Relaxed structures: Y2Al3As2

Films of Y2Al3As2 with (001) faces were cut to different thicknesses. Each has the bulk's composition, and bare surfaces. Indices refer to the conventional cell of the ordered crystal (C2/m). The in-plane lattice was held at the bulk's, and all atoms relaxed.

The (001) surface of Y2Al3As2 (C2/m), 7.0 Å film, relaxed in PBEsol (GPAW):
7
Lattice="3.8092 0 0 -1.9046 5.1758 0 0 0 17.969" pbc="T T F"
As 1.905 4.072 6.459
Y 1.905 1.138 6.904
Al 0 3.369 8.101
Al 0 0.298 8.985
Al 1.905 2.403 9.868
Y 0 4.633 11.065
As 0 1.7 11.51

The (001) surface of Y2Al3As2 (C2/m), 14.0 Å film, relaxed in PBEsol (GPAW):
14
Lattice="3.8092 0 0 -1.9046 5.1758 0 0 0 24.9762" pbc="T T F"
As 1.905 4.01 6.407
Y 1.905 1.066 6.931
Al 0 3.251 8.001
Al 0 0.009 8.965
Al 1.905 2.297 9.773
Y 0 4.463 11.185
As 0 1.605 11.432
As 1.905 4.464 13.544
Y 1.905 1.606 13.792
Al 0 3.772 15.204
Al 0 0.885 16.011
Al 1.905 2.818 16.975
Y 0 5.004 18.045
As 0 2.059 18.569

The (001) surface of Y2Al3As2 (C2/m), 21.0 Å film, relaxed in PBEsol (GPAW):
21
Lattice="3.8092 0 0 -1.9046 5.1758 0 0 0 31.9833" pbc="T T F"
As 1.905 4.002 6.406
Y 1.905 1.061 6.929
Al 0 3.244 7.997
Al 0 0.005 8.958
Al 1.905 2.293 9.772
Y 0 4.47 11.17
As 0 1.605 11.439
As 1.905 4.447 13.511
Y 1.905 1.583 13.81
Al 0 3.689 15.15
Al 0 0.596 15.992
Al 1.905 2.679 16.834
Y 0 4.785 18.174
As 0 1.92 18.472
As 1.905 4.762 20.544
Y 1.905 1.898 20.814
Al 0 4.074 22.211
Al 0 1.187 23.025
Al 1.905 3.124 23.986
Y 1.905 0.131 25.054
As 0 2.366 25.577
